Trigonal PtCu4Ga from first principles

The starting structure is a calculated one from the Alexandria database (agm005844485).

r2SCAN: meta-GGA DFT (VASP), gave the structure
PBEsol: plane-wave DFT (VASP), relaxed for itself
SevenNet-l3i5: machine-learned potential, relaxed for itself

Computing times, on virtual CPUs of a shared Intel Xeon server
Method | k-points | One run
r2SCAN (VASP) | 10×10×7 | not given
r2SCAN (GPAW) | 10×10×7 | 2 min on 8 CPUs
PBEsol (VASP) | 10×10×7 | not given
SevenNet-l3i5 | n/a | under 1 s on 1 CPU
One run is the wall time to compute the 6-atom cell from scratch, at fixed geometry with those k-points, plus any analysis of its bands, orbitals and charges, which differs between methods.

The density of states is a broadened average over interpolated bands, and can be 20% or more from the value at the Fermi level itself.

The crystal is trigonal (P-3m1). Its primitive cell in POSCAR format:
PtCu4Ga
1.0
4.1641 0 0
-2.082 3.6062 0
0 0 5.0642
Cu Ga Pt
4 1 1
Direct
0.3333 0.6667 0.2012
0.6667 0.3333 0.7988
0.3333 0.6667 0.699
0.6667 0.3333 0.301
0 0 0.5
0 0 0

Property | r2SCAN | PBEsol | SevenNet-l3i5
Formation energy (eV/atom) | −0.174 | −0.163 | −0.158
Volume per atom (Å³) | 12.67 | 12.52 | 12.99
Bulk modulus (GPa) | n/a | 175 | n/a
Density of states at E_F (states/eV per atom) | 0.32 | 0.34 | n/a
Highest phonon at Γ (cm⁻¹) | n/a | 236 | 232

It has no band gap in r2SCAN, and the states at the Fermi level are mainly Cu d and Pt d.

At 0 K, SevenNet-l3i5 finds almost no stiffness against one strain.